Relaxed structures: La6Co2Pd

The outermost plane of La on both faces of a (11-20) film of La6Co2Pd was replaced by Y, Ce or Sm. The film has 36 atoms in its cell. They relaxed, at the in-plane lattice that an earlier step gave it.

A (11-20) film of La6Co2Pd, about 14 Å thick ({10-10} on the underlying hexagonal axes), relaxed in PBEsol:
36
Lattice="12.0654 0 0 0 6.4678 0 0 0 25.9019" pbc="T T F"
La 0 4.886 6.842
La 3.763 4.887 6.803
La 8.302 4.887 6.803
Pd 6.033 6.443 7.571
Co 2.025 6.23 7.71
Co 10.04 6.23 7.71
La 0 1.415 8.631
La 3.92 1.417 8.964
La 8.145 1.417 8.964
La 6.033 4.881 10.037
La 2.087 4.834 10.063
La 9.978 4.834 10.063
Pd 0 0.041 11.187
Co 4.04 6.406 11.214
Co 8.026 6.406 11.214
La 6.033 1.462 12.226
La 2.123 1.532 12.442
La 9.943 1.532 12.442
La 3.91 4.936 13.46
La 8.155 4.936 13.46
La 0 5.006 13.676
Co 1.993 0.061 14.688
Co 10.072 0.061 14.688
Pd 6.033 6.427 14.715
La 3.945 1.634 15.839
La 8.12 1.634 15.839
La 0 1.586 15.865
La 2.112 5.051 16.938
La 9.953 5.051 16.938
La 6.033 5.052 17.271
Co 4.008 0.238 18.192
Co 8.058 0.238 18.192
Pd 0 0.025 18.33
La 2.269 1.581 19.099
La 6.033 1.582 19.06
La 9.796 1.581 19.099

A (11-20) film of La6Co2Pd, about 14 Å thick ({10-10} on the underlying hexagonal axes), with Y for the outermost La, relaxed in PBEsol:
36
Lattice="12.0654 0 0 0 6.4678 0 0 0 25.2941" pbc="T T F"
Y 3.812 4.837 6.614
Y 8.254 4.837 6.614
Y 0 4.956 6.635
Pd 6.033 6.351 7.227
Co 1.991 6.278 7.607
Co 10.074 6.278 7.607
La 0 1.469 8.365
La 3.917 1.378 8.63
La 8.148 1.378 8.63
La 2.059 4.83 9.713
La 6.033 4.849 9.69
La 10.007 4.83 9.713
Pd 0 0.075 10.896
Co 4.048 6.388 10.905
Co 8.017 6.388 10.905
La 6.033 1.415 11.922
La 2.142 1.521 12.14
La 9.923 1.521 12.14
La 3.891 4.947 13.154
La 8.175 4.947 13.154
La 0 5.053 13.372
Co 1.985 0.08 14.389
Co 10.081 0.08 14.389
Pd 6.033 6.393 14.398
La 0 1.618 15.604
La 3.974 1.638 15.582
La 8.091 1.638 15.582
La 2.116 5.09 16.664
La 9.95 5.09 16.664
La 6.033 4.999 16.929
Co 4.042 0.19 17.687
Co 8.024 0.19 17.687
Pd 0 0.117 18.067
Y 6.033 1.512 18.66
Y 2.221 1.631 18.68
Y 9.844 1.631 18.68
